Relaxed structures: Si3Ge5

Biaxial strain was applied to Si3Ge5 in the (100) plane. Positive strain is tensile. Indices refer to the conventional cell of the ordered crystal (Pmm2). On the cubic axes of the simpler crystal in which Ge and Si aren't told apart, (100) is of the type {110}. The atoms and the rest of the lattice relaxed, so that the only stress is the imposed one.

Si3Ge5 (Pmm2), -1.5% biaxial strain in the (100) plane, relaxed in r2SCAN (VASP):
{"group": "Pmm2", "cell": {"a": 3.975, "b": 7.774, "c": 5.483}, "sites": [["Ge", "1a", 0, 0, 0.9958], ["Ge", "1c", 0.5, 0, 0.251], ["Ge", "1d", 0.5, 0.5, 0.24], ["Ge", "2h", 0.5, 0.2524, 0.5074], ["Si", "1b", 0, 0.5, 0.9959], ["Si", "2g", 0, 0.2539, 0.7512]]}

Si3Ge5 (Pmm2), -1.5% biaxial strain in the (100) plane, relaxed in PBEsol (GPAW):
{"group": "Pmm2", "cell": {"a": 3.989, "b": 7.79, "c": 5.49}, "sites": [["Ge", "1a", 0, 0, 0.9961], ["Ge", "1c", 0.5, 0, 0.2511], ["Ge", "1d", 0.5, 0.5, 0.2395], ["Ge", "2h", 0.5, 0.2526, 0.5076], ["Si", "1b", 0, 0.5, 0.9956], ["Si", "2g", 0, 0.2541, 0.7512]]}

Si3Ge5 (Pmm2), -0.75% biaxial strain in the (100) plane, relaxed in r2SCAN (VASP):
{"group": "Pmm2", "cell": {"a": 3.96, "b": 7.833, "c": 5.525}, "sites": [["Ge", "1a", 0, 0, 0.9951], ["Ge", "1c", 0.5, 0, 0.2518], ["Ge", "1d", 0.5, 0.5, 0.2409], ["Ge", "2h", 0.5, 0.2524, 0.5065], ["Si", "1b", 0, 0.5, 0.9952], ["Si", "2g", 0, 0.2539, 0.752]]}

Si3Ge5 (Pmm2), -0.75% biaxial strain in the (100) plane, relaxed in PBEsol (GPAW):
{"group": "Pmm2", "cell": {"a": 3.972, "b": 7.849, "c": 5.532}, "sites": [["Ge", "1a", 0, 0, 0.9953], ["Ge", "1c", 0.5, 0, 0.252], ["Ge", "1d", 0.5, 0.5, 0.2406], ["Ge", "2h", 0.5, 0.2525, 0.5066], ["Si", "1b", 0, 0.5, 0.9948], ["Si", "2g", 0, 0.2541, 0.7521]]}

Si3Ge5 (Pmm2), +0.75% biaxial strain in the (100) plane, relaxed in r2SCAN (VASP):
{"group": "Pmm2", "cell": {"a": 3.935, "b": 7.951, "c": 5.608}, "sites": [["Ge", "1a", 0, 0, 0.9939], ["Ge", "1c", 0.5, 0, 0.2533], ["Ge", "1d", 0.5, 0.5, 0.2425], ["Ge", "2h", 0.5, 0.2523, 0.5051], ["Si", "1b", 0, 0.5, 0.9938], ["Si", "2g", 0, 0.2539, 0.7532]]}

Si3Ge5 (Pmm2), +0.75% biaxial strain in the (100) plane, relaxed in PBEsol (GPAW):
{"group": "Pmm2", "cell": {"a": 3.943, "b": 7.968, "c": 5.616}, "sites": [["Ge", "1a", 0, 0, 0.994], ["Ge", "1c", 0.5, 0, 0.2535], ["Ge", "1d", 0.5, 0.5, 0.2424], ["Ge", "2h", 0.5, 0.2524, 0.505], ["Si", "1b", 0, 0.5, 0.9933], ["Si", "2g", 0, 0.2541, 0.7535]]}

Si3Ge5 (Pmm2), +1.5% biaxial strain in the (100) plane, relaxed in r2SCAN (VASP):
{"group": "Pmm2", "cell": {"a": 3.924, "b": 8.01, "c": 5.65}, "sites": [["Ge", "1a", 0, 0, 0.9934], ["Ge", "1c", 0.5, 0, 0.2538], ["Ge", "1d", 0.5, 0.5, 0.2432], ["Ge", "2h", 0.5, 0.2523, 0.5045], ["Si", "1b", 0, 0.5, 0.9934], ["Si", "2g", 0, 0.254, 0.7536]]}

Si3Ge5 (Pmm2), +1.5% biaxial strain in the (100) plane, relaxed in PBEsol (GPAW):
{"group": "Pmm2", "cell": {"a": 3.93, "b": 8.027, "c": 5.658}, "sites": [["Ge", "1a", 0, 0, 0.9934], ["Ge", "1c", 0.5, 0, 0.2541], ["Ge", "1d", 0.5, 0.5, 0.2431], ["Ge", "2h", 0.5, 0.2524, 0.5043], ["Si", "1b", 0, 0.5, 0.9927], ["Si", "2g", 0, 0.2542, 0.7541]]}

Si3Ge5 (Pmm2), +1.5% biaxial strain in the (100) plane, other dimensions held, relaxed in r2SCAN (VASP):
{"group": "Pmm2", "cell": {"a": 3.947, "b": 8.01, "c": 5.65}, "sites": [["Ge", "1a", 0, 0, 0.9938], ["Ge", "1c", 0.5, 0, 0.2536], ["Ge", "1d", 0.5, 0.5, 0.2427], ["Ge", "2h", 0.5, 0.2524, 0.5048], ["Si", "1b", 0, 0.5, 0.9935], ["Si", "2g", 0, 0.254, 0.7534]]}

Si3Ge5 (Pmm2), +1.5% biaxial strain in the (100) plane, other dimensions held, relaxed in PBEsol (GPAW):
{"group": "Pmm2", "cell": {"a": 3.957, "b": 8.027, "c": 5.658}, "sites": [["Ge", "1a", 0, 0, 0.9939], ["Ge", "1c", 0.5, 0, 0.2537], ["Ge", "1d", 0.5, 0.5, 0.2426], ["Ge", "2h", 0.5, 0.2524, 0.5047], ["Si", "1b", 0, 0.5, 0.993], ["Si", "2g", 0, 0.2542, 0.7537]]}
